Relaxed structures: Fe6B2Si

In Fe6B2Si, one Fe atom in 24 (10-fold site) was replaced by Mn, Co or Os. All runs used one cell of 36 atoms, in which the atoms and the lattice relaxed.

Fe6B2Si (Immm), spin-polarized, relaxed in r2SCAN:
{"group": "Immm", "cell": {"a": 6.646, "b": 6.901, "c": 7.836}, "sites": [["B", "4g", 0, 0.356, 0], ["B", "4j", 0, 0.5, 0.3852], ["Fe", "8l", 0, 0.2118, 0.2472], ["Fe", "8m", 0.1994, 0.5, 0.1762], ["Fe", "8n", 0.2105, 0.3052, 0.5], ["Si", "2a", 0, 0, 0], ["Si", "2c", 0, 0, 0.5]]}

Fe6B2Si (Immm), spin-polarized, relaxed in r2SCAN+rVV10:
{"group": "Immm", "cell": {"a": 6.627, "b": 6.883, "c": 7.813}, "sites": [["B", "4g", 0, 0.3563, 0], ["B", "4j", 0, 0.5, 0.3849], ["Fe", "8l", 0, 0.2115, 0.2472], ["Fe", "8m", 0.1997, 0.5, 0.1766], ["Fe", "8n", 0.2104, 0.3053, 0.5], ["Si", "2a", 0, 0, 0], ["Si", "2c", 0, 0, 0.5]]}

Mn substituting for Fe (10-fold site) in Fe6B2Si (Immm), 1 in 24, spin-polarized, relaxed in r2SCAN:
36
Lattice="-6.6616 0 0 0 -6.9028 0.0109 0 -0.0118 7.8439" pbc="T T T"
Fe -4.728 -5.547 0.028
Fe -1.933 -5.547 0.028
Si -3.331 -3.446 0.02
Fe -4.734 -1.338 0.049
Fe -1.927 -1.338 0.049
B -3.331 -6.893 0.945
Fe -5.346 -3.443 1.357
Fe -1.315 -3.443 1.357
Mn 0 -5.502 1.886
Fe 0 -1.447 1.907
Fe -3.331 -4.908 2.022
Fe -3.331 -2.008 2.02
Fe -4.626 -0.014 2.591
Fe -2.035 -0.014 2.591
B 0 -3.48 2.993
Si 0 -6.908 3.916
Fe -5.251 -4.802 3.904
Fe -1.411 -4.802 3.904
Fe -5.264 -2.118 3.886
Fe -1.398 -2.118 3.886
B -3.331 -5.919 3.974
Si -3.331 -3.447 4.03
B -3.331 -1.018 3.963
B 0 -3.459 4.797
Fe -4.677 -0.015 5.339
Fe -1.984 -0.015 5.339
Fe 0 -5.421 5.871
Fe -3.331 -4.934 5.9
Fe -3.331 -1.982 5.903
Fe 0 -1.488 5.863
Fe -5.32 -3.451 6.447
Fe -1.342 -3.451 6.447
B -3.331 -0.01 6.976
Si 0 -0.019 7.687
B 0 -4.438 7.826
B 0 -2.462 7.821

Mn substituting for Fe (10-fold site) in Fe6B2Si (Immm), 1 in 24, spin-polarized, relaxed in PBEsol (doubtful: the cells may be in different spin or electronic states, so their differences needn't come from the stated change):
36
Lattice="-6.5713 0 0 0 -6.747 0.0113 0 -0.0126 7.5073" pbc="T T T"
Fe -4.668 -5.449 0.045
Fe -1.903 -5.449 0.045
B 0 -2.376 0.026
Fe -4.653 -1.295 0.046
Fe -1.918 -1.295 0.046
Si -3.286 -3.37 0.063
B -3.286 -6.739 0.922
Fe -5.284 -3.369 1.359
Fe -1.288 -3.369 1.359
Mn 0 -5.424 1.818
Fe 0 -1.302 1.782
Fe -3.286 -4.704 1.968
Fe -3.286 -2.061 1.976
Fe -4.584 -0.007 2.397
Fe -1.987 -0.007 2.397
B 0 -3.382 2.858
B -3.286 -5.767 3.748
Fe -5.198 -4.683 3.728
Fe -1.373 -4.683 3.728
Fe -5.196 -2.086 3.711
Fe -1.375 -2.086 3.711
B -3.286 -0.997 3.735
Si 0 -0.033 3.721
Si -3.286 -3.382 3.811
B 0 -3.385 4.64
Fe -4.614 -6.753 5.104
Fe -1.958 -6.753 5.104
Fe -3.286 -4.762 5.628
Fe -3.286 -1.994 5.627
Fe 0 -1.408 5.638
Fe 0 -5.375 5.65
Fe -5.236 -3.386 6.173
Fe -1.335 -3.386 6.173
B -3.286 -6.753 6.641
Si 0 -0.024 7.43
B 0 -4.354 7.509

Co substituting for Fe (10-fold site) in Fe6B2Si (Immm), 1 in 24, spin-polarized, relaxed in r2SCAN:
36
Lattice="-6.6851 0 0 0 -6.8607 -0.0109 0 0.012 7.8126" pbc="T T T"
B 0 -2.471 0.015
Si 0 -6.832 0.089
B 0 -4.467 0.052
B -3.343 0.001 0.881
Fe -5.337 -3.443 1.397
Fe -1.348 -3.443 1.397
Co 0 -5.476 1.914
Fe 0 -1.476 1.949
Fe -3.343 -4.87 1.955
Fe -3.343 -1.963 1.951
Fe -4.672 -6.834 2.505
Fe -2.013 -6.834 2.505
B 0 -3.448 3.008
Si 0 -6.83 3.882
B -3.343 -5.854 3.881
Fe -5.279 -4.749 3.9
Fe -1.406 -4.749 3.9
Si -3.343 -3.406 3.862
Fe -5.288 -2.078 3.919
Fe -1.397 -2.078 3.919
B -3.343 -0.989 3.884
B 0 -3.426 4.809
Fe -4.661 -6.844 5.244
Fe -2.024 -6.844 5.244
Fe -3.343 -4.853 5.81
Fe -3.343 -1.972 5.822
Fe 0 -5.408 5.888
Fe 0 -1.427 5.905
Fe -5.37 -3.431 6.452
Fe -1.315 -3.431 6.452
B -3.343 0.01 6.897
Fe -4.73 -5.51 7.777
Fe -1.955 -5.51 7.777
Si -3.343 -3.41 7.798
Fe -4.762 -1.321 7.79
Fe -1.923 -1.321 7.79

Co substituting for Fe (10-fold site) in Fe6B2Si (Immm), 1 in 24, spin-polarized, relaxed in PBEsol:
36
Lattice="-6.5947 0 0 0 -6.7626 -0.0089 0 0.0099 7.511" pbc="T T T"
Fe -4.669 -5.467 0
Fe -1.925 -5.467 0
B 0 -4.374 0.017
Si -3.297 -3.382 0.001
B 0 -2.406 0.003
Fe -4.677 -1.298 -0.001
Fe -1.918 -1.298 -0.001
B -3.297 -0.001 0.899
Fe -5.268 -3.387 1.339
Fe -1.327 -3.387 1.339
Co 0 -5.426 1.792
Fe 0 -1.37 1.829
Fe -3.297 -4.746 1.92
Fe -3.297 -1.997 1.917
Fe -4.612 -6.756 2.422
Fe -1.983 -6.756 2.422
B 0 -3.375 2.849
Si 0 -6.738 3.723
B -3.297 -5.771 3.749
Fe -5.218 -4.668 3.736
Fe -1.377 -4.668 3.736
Fe -5.22 -2.077 3.749
Fe -1.375 -2.077 3.749
Si -3.297 -3.374 3.757
B -3.297 -0.978 3.766
B 0 -3.375 4.647
Fe -4.628 -6.755 5.078
Fe -1.966 -6.755 5.078
Fe -3.297 -4.754 5.591
Fe -3.297 -2 5.591
Fe 0 -5.371 5.661
Fe 0 -1.367 5.666
Fe -5.272 -3.37 6.18
Fe -1.323 -3.37 6.18
B -3.297 0.007 6.612
Si 0 -6.751 7.492

Os substituting for Fe (10-fold site) in Fe6B2Si (Immm), 1 in 24, spin-polarized, relaxed in r2SCAN:
36
Lattice="-6.723 0 0 0 -6.8922 0.0094 0 -0.0103 7.8388" pbc="T T T"
B 0 -4.426 0.011
B -3.361 -0.008 0.91
Fe -5.37 -3.385 1.362
Fe -1.353 -3.385 1.362
Os 0 -5.514 1.912
Fe 0 -1.445 1.932
Fe -3.361 -4.905 1.996
Fe -3.361 -1.993 1.985
Fe -4.664 -0.011 2.57
Fe -2.059 -0.011 2.57
B 0 -3.49 3.005
B -3.361 -5.931 3.949
Si -3.361 -3.423 3.943
Fe -5.321 -2.108 3.914
Fe -1.402 -2.108 3.914
B -3.361 -1.034 3.941
Si 0 -0.022 3.942
Fe -5.276 -4.791 3.953
Fe -1.447 -4.791 3.953
B 0 -3.454 4.815
Fe -4.697 -0.014 5.307
Fe -2.026 -0.014 5.307
Fe 0 -5.437 5.903
Fe -3.361 -4.909 5.861
Fe -3.361 -1.997 5.872
Fe 0 -1.476 5.889
Fe -5.393 -3.453 6.463
Fe -1.33 -3.453 6.463
B -3.361 -6.894 6.95
Fe -4.756 -5.549 7.839
Fe -1.967 -5.549 7.839
Si -3.361 -3.455 7.839
B 0 -2.429 7.823
Fe -4.761 -1.35 7.836
Fe -1.962 -1.35 7.836
Si 0 -0.034 7.79

Os substituting for Fe (10-fold site) in Fe6B2Si (Immm), 1 in 24, spin-polarized, relaxed in PBEsol (doubtful: the cells may be in different spin or electronic states, so their differences needn't come from the stated change):
36
Lattice="-6.5921 0 0 0 -6.7971 0.007 0 -0.0078 7.5443" pbc="T T T"
Fe -4.662 -5.495 0.027
Fe -1.93 -5.495 0.027
B 0 -2.385 0.019
Fe -4.662 -1.308 0.031
Fe -1.93 -1.308 0.031
Si -3.296 -3.4 0.053
B -3.296 -0.007 0.916
Fe -5.286 -3.355 1.358
Fe -1.306 -3.355 1.358
Os 0 -5.489 1.807
Fe 0 -1.314 1.793
Fe -3.296 -4.738 1.979
Fe -3.296 -2.063 1.977
Fe -4.571 -0.014 2.432
Fe -2.021 -0.014 2.432
B 0 -3.385 2.871
Fe -5.21 -2.1 3.729
Fe -1.382 -2.1 3.729
B -3.296 -5.82 3.778
Fe -5.197 -4.699 3.775
Fe -1.395 -4.699 3.775
Si -3.296 -3.395 3.825
B -3.296 -1.012 3.775
Si 0 -0.061 3.775
B 0 -3.399 4.661
Fe -4.628 -0.005 5.126
Fe -1.964 -0.005 5.126
Fe -3.296 -4.799 5.648
Fe 0 -5.398 5.67
Fe -3.296 -2.005 5.653
Fe 0 -1.441 5.656
Fe -5.25 -3.406 6.201
Fe -1.342 -3.406 6.201
B -3.296 -0.009 6.664
Si 0 -0.058 7.4
B 0 -4.345 7.529

Os substituting for Fe (10-fold site) in Fe6B2Si (Immm), 1 in 24, spin-polarized, relaxed in r2SCAN+rVV10:
36
Lattice="-6.6995 0 0 0 -6.8758 0.009 0 -0.0098 7.8153" pbc="T T T"
B 0 -4.41 0.012
B -3.35 -0.01 0.908
Fe -5.347 -3.374 1.366
Fe -1.352 -3.374 1.366
Os 0 -5.498 1.909
Fe 0 -1.438 1.927
Fe -3.35 -4.895 1.986
Fe -3.35 -1.989 1.977
Fe -4.652 -0.014 2.559
Fe -2.048 -0.014 2.559
B 0 -3.477 2.997
B -3.35 -5.918 3.933
Fe -5.258 -4.778 3.945
Fe -1.441 -4.778 3.945
Si -3.35 -3.415 3.911
Fe -5.302 -2.104 3.906
Fe -1.397 -2.104 3.906
B -3.35 -1.032 3.927
Si 0 -0.023 3.933
B 0 -3.445 4.806
Fe -4.682 -0.016 5.294
Fe -2.018 -0.016 5.294
Fe -3.35 -4.894 5.839
Fe -3.35 -1.999 5.849
Fe 0 -5.425 5.888
Fe 0 -1.47 5.874
Fe -5.371 -3.444 6.442
Fe -1.328 -3.444 6.442
B -3.35 -6.878 6.926
Fe -4.741 -5.537 7.812
Fe -1.959 -5.537 7.812
Si -3.35 -3.448 7.814
B 0 -2.424 7.802
Fe -4.745 -1.346 7.81
Fe -1.955 -1.346 7.81
Si 0 -0.034 7.77
